Nb5In (P-62m)

This crystal was derived from Zr5In (P-62m) by replacing Zr by Nb.

The geometry is from PBEsol (420 eV cutoff) under symmetry constraints. Values from the hybrid HSE06 follow a separate relaxation.

Computing times, on virtual CPUs of a shared AMD EPYC server
Method | k-points | One run
PBEsol | 9×9×8 | 37 s on 1 CPU
r2SCAN | 9×9×8 | 52 s on 1 CPU
HSE06 | 7×7×7 | 56 s on 4 CPUs
PBEsol+DMFT (w2dynamics) | 8×10×10 | not given
One run is the wall time to compute the 6-atom cell from scratch, at fixed geometry with those k-points, plus any analysis of its bands, orbitals and charges, which differs between methods. DMFT's k-points and times are for primitive cells, which can have fewer atoms, and one run covers its bands and all the iterations of its loop.

A machine-learned potential finds that this structure, once disturbed, distorts and gains at least 139 meV per atom. The plasma energy is the unscreened one, from the bands' slopes on the Fermi surface, which was sampled on a fine grid of its own, and not on the k-mesh. It is not the plasmon's energy, which is shifted by transitions between bands. Among metals that have been measured, Drude fits to optical data mostly come within 10% of such values for simple and noble metals. They are up to about 40% lower for transition metals and their compounds, and lower still for strongly correlated ones. The mean over directions is a root mean square. The product ρλ of resistivity and mean free path follows from the Fermi surface alone, which was sampled on a fine grid of its own, and not on the k-mesh. It assumes one mean free path λ for all electrons, and gives neither ρ nor λ by itself. The smaller it is, the less resistivity a thin film's or wire's surfaces add. As a guide to real films it is rough: among metals that have been measured, fits to resistivity against thickness match it for some, and are larger for most, at times tenfold. The mean over directions is a harmonic one. HSE06 tends to make a metal's bands too wide and its moments too large, so a GGA is often nearer to measurement.

data_Nb5In
_symmetry_space_group_name_H-M 'P-62m'
_symmetry_Int_Tables_number 189
_cell_length_a 5.085
_cell_length_b 5.085
_cell_length_c 4.906
_cell_angle_alpha 90
_cell_angle_beta 90
_cell_angle_gamma 120
loop_
_atom_site_label
_atom_site_fract_x
_atom_site_fract_y
_atom_site_fract_z
Nb1 0.3333 0.6667 0
Nb2 0 0.3394 0.5
In1 0 0 0

Property | Method and value
Formation energy (eV/atom) | PBEsol gives 0.209, HSE06 gives 0.199
Volume per atom (Å³) | PBEsol gives 18.31, HSE06 gives 18.66
Drude plasma energy (mean over directions), in eV | PBEsol gives 3.94
Resistivity times mean free path, ρλ (mean over directions), in 10⁻¹⁶ Ω m² | PBEsol gives 9.8

It has no band gap in PBEsol, and the states at the Fermi level are mainly Nb d. It has none in HSE06 either. Dynamical mean-field theory (PBEsol+DMFT in w2dynamics; U = 3 eV and J = 0.48 eV on Nb d) describes the paramagnet at 600 K. Such results depend on U and J. The paramagnet is a Fermi liquid. It has a mass enhancement of 1.1 and no large unscreened d moment.

At 0 K, PBEsol finds it unstable, with imaginary vibration at the zone centre (down to 71i cm⁻¹). In PBEsol it is unstable against its elements.